Crystal record: Rb5LiSbAs (R3m)

Rb5LiSbAs was derived from K5LiSb2 (R-3m) by replacing 50% of the Sb by As in an ordered pattern, then replacing K by Rb.

We optimised the atoms and lattice with plane-wave HSE06 in VASP, keeping the symmetry. For comparison we relaxed it with r2SCAN (VASP), the machine-learned potential PET-OMat-S and PBEsol (VASP).

Computing times, on virtual CPUs of a shared Intel Xeon server
Method | k-points | One run
HSE06 (VASP) | 3×3×3 | 6.5 min on 12 CPUs
PBEsol (VASP) | 5×5×5 | 3 min on 1 CPU
r2SCAN (VASP) | 5×5×5 | 3.7 min on 2 CPUs
LAK (VASP) | 5×5×5 | 6.6 min on 1 CPU
PET-OMat-S | n/a | under 1 s on 1 CPU
One run is the wall time to compute the 8-atom cell from scratch, at fixed geometry with those k-points, plus any analysis of its bands, orbitals and charges, which differs between methods. Semilocal runs correct the energies, forces and stresses of HSE06 (VASP) for a coarse k-mesh, and a single run's time leaves them out.

Spin-orbit coupling is left out of the properties listed below, though the crystal holds Sb. The HSE06 k-mesh is coarse, which can put its gap about 0.05 eV off.

Property | Method and value
Band gap (eV) | HSE06 gives 0.93, r2SCAN gives 0.85, PBEsol gives 0.39
Formation energy (eV/atom) | HSE06 gives −0.411, r2SCAN gives −0.511, PET-OMat-S gives −0.357, PBEsol gives −0.363
Volume per atom (Å³) | HSE06 gives 39.71, r2SCAN gives 39.39, PET-OMat-S gives 40.78, PBEsol gives 38.29
Bulk modulus (GPa) | PET-OMat-S gives 12
Harmonic-mean electron mass (m_e) | HSE06 gives 0.162, r2SCAN gives 0.176, PBEsol gives 0.127
Harmonic-mean hole mass (m_e) | HSE06 gives 1.28, r2SCAN gives 1.37, PBEsol gives 1.19

In HSE06 the gap is indirect; the conduction edge is mainly Rb s and Sb s.

At 0 K, PET-OMat-S finds no imaginary vibration in a supercell of 32 atoms.

The crystal is trigonal (R3m). Its primitive cell in POSCAR format:
Rb5LiSbAs
1.0
3.0664 5.3111 0
-3.0664 5.3111 0
0 -3.5407 9.7529
Li Rb As Sb
1 5 1 1
Direct
0.4945 0.4945 0.4834
0.0011 0.0011 0.0032
0.1313 0.1313 0.3938
0.8692 0.8692 0.6076
0.2871 0.2871 0.8614
0.7196 0.7196 0.1589
0.4114 0.4114 0.2342
0.5858 0.5858 0.7575